Relaxed structures: AlN

Films of AlN with (110) faces were cut to different thicknesses. Each has the bulk's composition, and bare surfaces. The in-plane lattice was held at the bulk's, and all atoms relaxed.

The (110) surface of AlN (F-43m), 12.4 Å film, relaxed in PBE:
16
Lattice="4.4032 0 0 0 3.1135 0 0 0 23.8922" pbc="T T F"
N 1.157 0 6.51
Al 2.028 1.557 6.7
Al 0.016 0 8.005
N 3.336 1.557 8.045
N 1.114 0 9.607
Al 2.217 1.557 9.623
Al 0.019 0 11.163
N 3.322 1.557 11.169
N 1.12 0 12.723
Al 2.221 1.557 12.73
Al 0.015 0 14.269
N 3.316 1.557 14.285
N 1.134 0 15.848
Al 2.218 1.557 15.888
Al 4.23 0 17.192
N 3.359 1.557 17.382

The (110) surface of AlN (F-43m), 15.6 Å film, relaxed in PBE:
20
Lattice="4.4032 0 0 0 3.1135 0 0 0 27.0043" pbc="T T F"
N 1.154 0 6.509
Al 2.025 1.557 6.7
Al 0.013 0 8.004
N 3.332 1.557 8.044
N 1.11 0 9.607
Al 2.213 1.557 9.622
Al 0.016 0 11.163
N 3.318 1.557 11.168
N 1.115 0 12.724
Al 2.215 1.557 12.725
Al 0.014 0 14.279
N 3.317 1.557 14.281
N 1.116 0 15.836
Al 2.218 1.557 15.841
Al 0.012 0 17.382
N 3.312 1.557 17.398
N 1.13 0 18.961
Al 2.214 1.557 19
Al 4.226 0 20.305
N 3.355 1.557 20.495
